Relaxed structures: B2NP

In B2NP, every B atom was replaced by Al, Ga or In. Each began in the structure of B2NP, and the atoms and the lattice relaxed within its symmetry.

B2NP (P-3m1), unstable to distortion according to a learned potential, relaxed in r2SCAN (VASP):
{"group": "P-3m1", "cell": {"a": 2.633, "c": 5.159}, "sites": [["B", "2d", "1/3", "2/3", 0.2032], ["N", "1a", 0, 0, 0], ["P", "1b", 0, 0, 0.5]]}

B2NP (P-3m1), unstable to distortion according to a learned potential, relaxed in PBEsol (Quantum ESPRESSO):
{"group": "P-3m1", "cell": {"a": 2.611, "c": 5.168}, "sites": [["B", "2d", "1/3", "2/3", 0.2006], ["N", "1a", 0, 0, 0], ["P", "1b", 0, 0, 0.5]]}

Al2NP (P-3m1), unstable to distortion according to a learned potential, relaxed in r2SCAN (VASP):
{"group": "P-3m1", "cell": {"a": 2.972, "c": 6.058}, "sites": [["Al", "2d", "1/3", "2/3", 0.1975], ["N", "1a", 0, 0, 0], ["P", "1b", 0, 0, 0.5]]}

Al2NP (P-3m1), unstable to distortion according to a learned potential, relaxed in PBEsol (Quantum ESPRESSO):
{"group": "P-3m1", "cell": {"a": 2.972, "c": 6.089}, "sites": [["Al", "2d", "1/3", "2/3", 0.1973], ["N", "1a", 0, 0, 0], ["P", "1b", 0, 0, 0.5]]}

Ga2NP (P-3m1), unstable to distortion according to a learned potential, relaxed in r2SCAN (VASP):
{"group": "P-3m1", "cell": {"a": 3.111, "c": 6.222}, "sites": [["Ga", "2d", "1/3", "2/3", 0.2011], ["N", "1a", 0, 0, 0], ["P", "1b", 0, 0, 0.5]]}

Ga2NP (P-3m1), unstable to distortion according to a learned potential, relaxed in PBEsol (Quantum ESPRESSO):
{"group": "P-3m1", "cell": {"a": 3.085, "c": 6.25}, "sites": [["Ga", "2d", "1/3", "2/3", 0.2], ["N", "1a", 0, 0, 0], ["P", "1b", 0, 0, 0.5]]}

In2NP (P-3m1), unstable to distortion according to a learned potential, relaxed in r2SCAN (VASP):
{"group": "P-3m1", "cell": {"a": 3.436, "c": 6.565}, "sites": [["In", "2d", "1/3", "2/3", 0.2094], ["N", "1a", 0, 0, 0], ["P", "1b", 0, 0, 0.5]]}

In2NP (P-3m1), unstable to distortion according to a learned potential, relaxed in PBEsol (Quantum ESPRESSO):
{"group": "P-3m1", "cell": {"a": 3.393, "c": 6.583}, "sites": [["In", "2d", "1/3", "2/3", 0.2076], ["N", "1a", 0, 0, 0], ["P", "1b", 0, 0, 0.5]]}
